Relaxed structures: SiO2

Hydrostatic pressure was applied to SiO2. The atoms and the lattice relaxed at each pressure.

SiO2 (P63/mmc), at 2 GPa, relaxed in r2SCAN (VASP):
{"group": "P6_3/mmc", "cell": {"a": 5.214, "c": 8.506}, "sites": [["O", "2c", "1/3", "2/3", 0.25], ["O", "6g", 0, 0.5, 0], ["Si", "4f", "1/3", "2/3", 0.0624]]}

SiO2 (P63/mmc), at 2 GPa, relaxed in PBE (VASP):
{"group": "P6_3/mmc", "cell": {"a": 5.253, "c": 8.573}, "sites": [["O", "2c", "1/3", "2/3", 0.25], ["O", "6g", 0, 0.5, 0], ["Si", "4f", "1/3", "2/3", 0.0624]]}

SiO2 (P63/mmc), at 4 GPa, relaxed in r2SCAN (VASP):
{"group": "P6_3/mmc", "cell": {"a": 5.194, "c": 8.472}, "sites": [["O", "2c", "1/3", "2/3", 0.25], ["O", "6g", 0, 0.5, 0], ["Si", "4f", "1/3", "2/3", 0.0624]]}

SiO2 (P63/mmc), at 4 GPa, relaxed in PBE (VASP):
{"group": "P6_3/mmc", "cell": {"a": 5.231, "c": 8.537}, "sites": [["O", "2c", "1/3", "2/3", 0.25], ["O", "6g", 0, 0.5, 0], ["Si", "4f", "1/3", "2/3", 0.0624]]}

SiO2 (P63/mmc), at 6 GPa, relaxed in r2SCAN (VASP):
{"group": "P6_3/mmc", "cell": {"a": 5.174, "c": 8.44}, "sites": [["O", "2c", "1/3", "2/3", 0.25], ["O", "6g", 0, 0.5, 0], ["Si", "4f", "1/3", "2/3", 0.0624]]}

SiO2 (P63/mmc), at 6 GPa, relaxed in PBE (VASP):
{"group": "P6_3/mmc", "cell": {"a": 5.21, "c": 8.502}, "sites": [["O", "2c", "1/3", "2/3", 0.25], ["O", "6g", 0, 0.5, 0], ["Si", "4f", "1/3", "2/3", 0.0624]]}
